Relaxed structures: Mg2Sc2MoWO8

A uniaxial stress strained Mg2Sc2MoWO8 along [010]. Positive strain is tensile. Indices refer to the conventional cell of the ordered crystal (C2/m). The atoms and the rest of the lattice relaxed, so that the only stress is the imposed one.

Mg2Sc2MoWO8 (C2/m), spin-polarized, not the ground state, relaxed in HSE06:
{"group": "C2/m", "cell": {"a": 10.583, "b": 6.313, "c": 5.842, "beta": 123.22}, "sites": [["Mg", "4i", 0.1233, 0.5, 0.3724], ["Mo", "2c", 0, 0, 0.5], ["O", "4i", 0.2387, 0, 0.2266], ["O", "4i", 0.2387, 0, 0.7532], ["O", "8j", 0.0101, 0.2456, 0.7621], ["Sc", "4e", 0.25, 0.25, 0], ["W", "2a", 0, 0, 0]]}

Mg2Sc2MoWO8 (C2/m), spin-polarized, not the ground state, relaxed in PBEsol:
{"group": "C2/m", "cell": {"a": 10.467, "b": 6.36, "c": 5.645, "beta": 122.14}, "sites": [["Mg", "4i", 0.1209, 0.5, 0.8744], ["Mo", "2c", 0, 0, 0.5], ["O", "4i", 0.2336, 0, 0.2406], ["O", "4i", 0.2374, 0, 0.7256], ["O", "8j", 0.0085, 0.2477, 0.2536], ["Sc", "4f", 0.25, 0.25, 0.5], ["W", "2a", 0, 0, 0]]}

Mg2Sc2MoWO8 (C2/m), spin-polarized, not the ground state, relaxed in LC-ωPBE:
{"group": "C2/m", "cell": {"a": 10.622, "b": 6.281, "c": 5.943, "beta": 123.76}, "sites": [["Mg", "4i", 0.1239, 0.5, 0.3736], ["Mo", "2c", 0, 0, 0.5], ["O", "4i", 0.2397, 0, 0.7556], ["O", "4i", 0.2403, 0, 0.2255], ["O", "8j", 0.0105, 0.2432, 0.761], ["Sc", "4e", 0.25, 0.25, 0], ["W", "2a", 0, 0, 0]]}

Mg2Sc2MoWO8 (C2/m), -1.5% uniaxial strain along [010], spin-polarized, not the ground state, relaxed in HSE06:
{"group": "C2/m", "cell": {"a": 10.638, "b": 6.218, "c": 5.866, "beta": 123.17}, "sites": [["Mg", "4i", 0.1246, 0.5, 0.374], ["Mo", "2c", 0, 0, 0.5], ["O", "4i", 0.2375, 0, 0.2267], ["O", "4i", 0.2376, 0, 0.7505], ["O", "8j", 0.0114, 0.2473, 0.7633], ["Sc", "4e", 0.25, 0.25, 0], ["W", "2a", 0, 0, 0]]}

Mg2Sc2MoWO8 (C2/m), -1.5% uniaxial strain along [010], spin-polarized, not the ground state, relaxed in PBEsol:
{"group": "C2/m", "cell": {"a": 10.533, "b": 6.266, "c": 5.657, "beta": 122.04}, "sites": [["Mg", "4i", 0.1225, 0.5, 0.8757], ["Mo", "2c", 0, 0, 0.5], ["O", "4i", 0.2322, 0, 0.2377], ["O", "4i", 0.2358, 0, 0.7258], ["O", "8j", 0.0101, 0.2502, 0.2552], ["Sc", "4f", 0.25, 0.25, 0.5], ["W", "2a", 0, 0, 0]]}

Mg2Sc2MoWO8 (C2/m), -1.5% uniaxial strain along [010], spin-polarized, not the ground state, relaxed in r2SCAN:
{"group": "C2/m", "cell": {"a": 10.646, "b": 6.244, "c": 5.817, "beta": 122.93}, "sites": [["Mg", "4i", 0.124, 0.5, 0.3731], ["Mo", "2c", 0, 0, 0.5], ["O", "4i", 0.2363, 0, 0.2277], ["O", "4i", 0.2373, 0, 0.7488], ["O", "8j", 0.0111, 0.2494, 0.7642], ["Sc", "4e", 0.25, 0.25, 0], ["W", "2a", 0, 0, 0]]}

Mg2Sc2MoWO8 (C2/m), -0.75% uniaxial strain along [010], spin-polarized, not the ground state, relaxed in HSE06:
{"group": "C2/m", "cell": {"a": 10.612, "b": 6.266, "c": 5.854, "beta": 123.2}, "sites": [["Mg", "4i", 0.124, 0.5, 0.3732], ["Mo", "2c", 0, 0, 0.5], ["O", "4i", 0.2381, 0, 0.2267], ["O", "4i", 0.2381, 0, 0.7519], ["O", "8j", 0.0107, 0.2465, 0.7628], ["Sc", "4e", 0.25, 0.25, 0], ["W", "2a", 0, 0, 0]]}

Mg2Sc2MoWO8 (C2/m), -0.75% uniaxial strain along [010], spin-polarized, not the ground state, relaxed in PBEsol:
{"group": "C2/m", "cell": {"a": 10.5, "b": 6.314, "c": 5.649, "beta": 122.07}, "sites": [["Mg", "4i", 0.1216, 0.5, 0.875], ["Mo", "2c", 0, 0, 0.5], ["O", "4i", 0.2328, 0, 0.2391], ["O", "4i", 0.2365, 0, 0.7256], ["O", "8j", 0.0094, 0.249, 0.2544], ["Sc", "4f", 0.25, 0.25, 0.5], ["W", "2a", 0, 0, 0]]}

Mg2Sc2MoWO8 (C2/m), -0.75% uniaxial strain along [010], spin-polarized, not the ground state, relaxed in r2SCAN:
{"group": "C2/m", "cell": {"a": 10.619, "b": 6.291, "c": 5.805, "beta": 122.96}, "sites": [["Mg", "4i", 0.1233, 0.5, 0.3722], ["Mo", "2c", 0, 0, 0.5], ["O", "4i", 0.2369, 0, 0.2276], ["O", "4i", 0.2379, 0, 0.75], ["O", "8j", 0.0105, 0.2485, 0.7636], ["Sc", "4e", 0.25, 0.25, 0], ["W", "2a", 0, 0, 0]]}

Mg2Sc2MoWO8 (C2/m), +0.75% uniaxial strain along [010], spin-polarized, not the ground state, relaxed in HSE06:
{"group": "C2/m", "cell": {"a": 10.558, "b": 6.36, "c": 5.833, "beta": 123.29}, "sites": [["Mg", "4i", 0.1226, 0.5, 0.3716], ["Mo", "2c", 0, 0, 0.5], ["O", "4i", 0.2393, 0, 0.2265], ["O", "4i", 0.2394, 0, 0.7545], ["O", "8j", 0.0096, 0.2447, 0.7617], ["Sc", "4e", 0.25, 0.25, 0], ["W", "2a", 0, 0, 0]]}

Mg2Sc2MoWO8 (C2/m), +0.75% uniaxial strain along [010], spin-polarized, not the ground state, relaxed in PBEsol:
{"group": "C2/m", "cell": {"a": 10.433, "b": 6.409, "c": 5.635, "beta": 122.17}, "sites": [["Mg", "4i", 0.12, 0.5, 0.8736], ["Mo", "2c", 0, 0, 0.5], ["O", "4i", 0.2342, 0, 0.2419], ["O", "4i", 0.2382, 0, 0.7255], ["O", "8j", 0.0078, 0.2466, 0.2529], ["Sc", "4f", 0.25, 0.25, 0.5], ["W", "2a", 0, 0, 0]]}

Mg2Sc2MoWO8 (C2/m), +0.75% uniaxial strain along [010], spin-polarized, not the ground state, relaxed in r2SCAN:
{"group": "C2/m", "cell": {"a": 10.564, "b": 6.386, "c": 5.784, "beta": 123.05}, "sites": [["Mg", "4i", 0.1218, 0.5, 0.3706], ["Mo", "2c", 0, 0, 0.5], ["O", "4i", 0.2382, 0, 0.2274], ["O", "4i", 0.2392, 0, 0.7529], ["O", "8j", 0.0092, 0.2466, 0.7623], ["Sc", "4e", 0.25, 0.25, 0], ["W", "2a", 0, 0, 0]]}

Mg2Sc2MoWO8 (C2/m), +1.5% uniaxial strain along [010], spin-polarized, not the ground state, relaxed in HSE06:
{"group": "C2/m", "cell": {"a": 10.531, "b": 6.408, "c": 5.824, "beta": 123.34}, "sites": [["Mg", "4i", 0.1218, 0.5, 0.3708], ["Mo", "2c", 0, 0, 0.5], ["O", "4i", 0.24, 0, 0.2266], ["O", "4i", 0.24, 0, 0.7558], ["O", "8j", 0.009, 0.2437, 0.7612], ["Sc", "4e", 0.25, 0.25, 0], ["W", "2a", 0, 0, 0]]}

Mg2Sc2MoWO8 (C2/m), +1.5% uniaxial strain along [010], spin-polarized, not the ground state, relaxed in PBEsol:
{"group": "C2/m", "cell": {"a": 10.398, "b": 6.457, "c": 5.627, "beta": 122.22}, "sites": [["Mg", "4i", 0.1191, 0.5, 0.8728], ["Mo", "2c", 0, 0, 0.5], ["O", "4i", 0.2349, 0, 0.2433], ["O", "4i", 0.239, 0, 0.7253], ["O", "8j", 0.007, 0.2454, 0.252], ["Sc", "4f", 0.25, 0.25, 0.5], ["W", "2a", 0, 0, 0]]}

Mg2Sc2MoWO8 (C2/m), +1.5% uniaxial strain along [010], spin-polarized, not the ground state, relaxed in r2SCAN:
{"group": "C2/m", "cell": {"a": 10.535, "b": 6.434, "c": 5.775, "beta": 123.11}, "sites": [["Mg", "4i", 0.121, 0.5, 0.3697], ["Mo", "2c", 0, 0, 0.5], ["O", "4i", 0.2389, 0, 0.2275], ["O", "4i", 0.2399, 0, 0.7544], ["O", "8j", 0.0085, 0.2455, 0.7617], ["Sc", "4e", 0.25, 0.25, 0], ["W", "2a", 0, 0, 0]]}

Mg2Sc2MoWO8 (C2/m), +1.5% uniaxial strain along [010], spin-polarized, not the ground state, relaxed in LC-ωPBE:
{"group": "C2/m", "cell": {"a": 10.562, "b": 6.376, "c": 5.92, "beta": 123.8}, "sites": [["Mg", "4i", 0.1225, 0.5, 0.3723], ["Mo", "2c", 0, 0, 0.5], ["O", "4i", 0.2409, 0, 0.7582], ["O", "4i", 0.2415, 0, 0.2256], ["O", "8j", 0.0093, 0.2415, 0.7599], ["Sc", "4e", 0.25, 0.25, 0], ["W", "2a", 0, 0, 0]]}

Mg2Sc2MoWO8 (C2/m), +1.5% uniaxial strain along [010], other dimensions held, spin-polarized, not the ground state, relaxed in HSE06:
{"group": "C2/m", "cell": {"a": 10.586, "b": 6.408, "c": 5.842, "beta": 123.24}, "sites": [["Mg", "4i", 0.1223, 0.5, 0.3713], ["Mo", "2c", 0, 0, 0.5], ["O", "4i", 0.2392, 0, 0.2259], ["O", "4i", 0.2393, 0, 0.755], ["O", "8j", 0.0097, 0.2439, 0.7619], ["Sc", "4e", 0.25, 0.25, 0], ["W", "2a", 0, 0, 0]]}

Mg2Sc2MoWO8 (C2/m), +1.5% uniaxial strain along [010], other dimensions held, spin-polarized, not the ground state, relaxed in PBEsol:
{"group": "C2/m", "cell": {"a": 10.467, "b": 6.457, "c": 5.643, "beta": 122.13}, "sites": [["Mg", "4i", 0.1199, 0.5, 0.8734], ["Mo", "2c", 0, 0, 0.5], ["O", "4i", 0.2341, 0, 0.2424], ["O", "4i", 0.238, 0, 0.7246], ["O", "8j", 0.0079, 0.2457, 0.253], ["Sc", "4f", 0.25, 0.25, 0.5], ["W", "2a", 0, 0, 0]]}

Mg2Sc2MoWO8 (C2/m), +1.5% uniaxial strain along [010], other dimensions held, spin-polarized, not the ground state, relaxed in r2SCAN:
{"group": "C2/m", "cell": {"a": 10.593, "b": 6.434, "c": 5.793, "beta": 123.01}, "sites": [["Mg", "4i", 0.1216, 0.5, 0.3702], ["Mo", "2c", 0, 0, 0.5], ["O", "4i", 0.2382, 0, 0.2268], ["O", "4i", 0.2392, 0, 0.7536], ["O", "8j", 0.0093, 0.2457, 0.7625], ["Sc", "4e", 0.25, 0.25, 0], ["W", "2a", 0, 0, 0]]}
